Relaxed structures: Pb4S3Se

Shear strain was applied to Pb4S3Se between [1-100] and [0001]. The strain is the decrease of the right angle between them, in hundredths of a radian. Indices refer to the conventional cell of the ordered crystal (R-3m). On the cubic axes of the simpler crystal in which S and Se aren't told apart, [0001] is of the type <111> and [1-100] is of the type <211>. Only the atoms relaxed in the strained cells.

Pb4S3Se (R-3m), +1.5% shear strain between [1-100] and [0001], relaxed in PBE (VASP):
{"group": "C2/m", "cell": {"a": 7.421, "b": 4.284, "c": 14.176, "beta": 99.19}, "sites": [["Pb", "4i", 0.1229, 0.5, 0.8679], ["Pb", "4i", 0.1257, 0, 0.3773], ["S", "2d", 0, 0.5, 0.5], ["S", "4i", 0.2486, 0, 0.7455], ["Se", "2a", 0, 0, 0]]}

Pb4S3Se (R-3m), +3% shear strain between [1-100] and [0001], relaxed in PBE (VASP):
{"group": "C2/m", "cell": {"a": 7.421, "b": 4.284, "c": 14.141, "beta": 98.35}, "sites": [["Pb", "4i", 0.1232, 0.5, 0.8679], ["Pb", "4i", 0.1257, 0, 0.3773], ["S", "2d", 0, 0.5, 0.5], ["S", "4i", 0.2487, 0, 0.7455], ["Se", "2a", 0, 0, 0]]}

Pb4S3Se (R-3m), +4.5% shear strain between [1-100] and [0001], relaxed in PBE (VASP):
{"group": "C2/m", "cell": {"a": 7.422, "b": 4.284, "c": 14.106, "beta": 97.51}, "sites": [["Pb", "4i", 0.1235, 0.5, 0.8679], ["Pb", "4i", 0.1256, 0, 0.3773], ["S", "2d", 0, 0.5, 0.5], ["S", "4i", 0.2488, 0, 0.7455], ["Se", "2a", 0, 0, 0]]}
